Crystal record: Ba3Cd2P4 (C2/m)

This crystal was built from Ba3Ag2Sb4 (C2/m) by replacing Sb by P, then replacing Ag by Cd.

How was it computed?
Structure relaxed by PBEsol in a DFT program. Relaxed separately: the hybrid HSE06 and the machine-learned potential PET-OMat-S.

Computing times, on virtual CPUs of a shared AMD EPYC server
Method | k-points | One run
PBEsol | 8×8×4 | 85 s on 1 CPU
r2SCAN | 8×8×4 | 78 s on 1 CPU
HISS | 8×8×4 | 68 s on 8 CPUs
HSE06 | 8×8×4 | 68 s on 8 CPUs
PET-OMat-S | n/a | under 1 s on 1 CPU
One run is the wall time to compute the 9-atom cell from scratch, at fixed geometry with those k-points, plus any analysis of its bands, orbitals and charges, which differs between methods.

An atom moved by 0.9 Å as the cell relaxed, so its bonds may not be those that it was built with. The cell's proportions changed by 35% as it relaxed. A machine-learned potential finds that this structure, once disturbed, distorts and gains at least 118 meV per atom. PBEsol: This metal's phonons change too much with the k-mesh or smearing to give. The formation energy's elemental references include orthorhombic P. HSE06 tends to make a metal's bands too wide and its moments too large, so a GGA is often nearer to measurement. The density of states is a broadened average over interpolated bands, and can be 20% or more from the value at the Fermi level itself.

Where are the atoms?
The crystal is monoclinic (C2/m). Its primitive cell in fractional coordinates:
a, b, c = 6.535, 6.535, 8.951 Å; α, β, γ = 109.84°, 109.84°, 39.3°
Cd 0.3098 0.3098 0.6713
Cd 0.6902 0.6902 0.3287
P 0.1077 0.1077 0.3978
P 0.8923 0.8923 0.6022
P 0.2652 0.2652 0.955
P 0.7348 0.7348 0.045
Ba 0 0 0
Ba 0.3942 0.3942 0.3149
Ba 0.6058 0.6058 0.6851

What does the calculation predict?
Property | Method and value
Formation energy (eV/atom) | PBEsol gives −0.740, HSE06 gives −0.759, PET-OMat-S gives −0.681
Volume per atom (Å³) | PBEsol gives 25.09, HSE06 gives 26.30, PET-OMat-S gives 27.18
Density of states at E_F (states/eV per atom) | PBEsol gives 0.32, HSE06 gives 0.22

It has no band gap in PBEsol. It has none in HISS or HSE06 either.

What is known of its stability?
At 0 K, PBEsol finds it unstable against strain.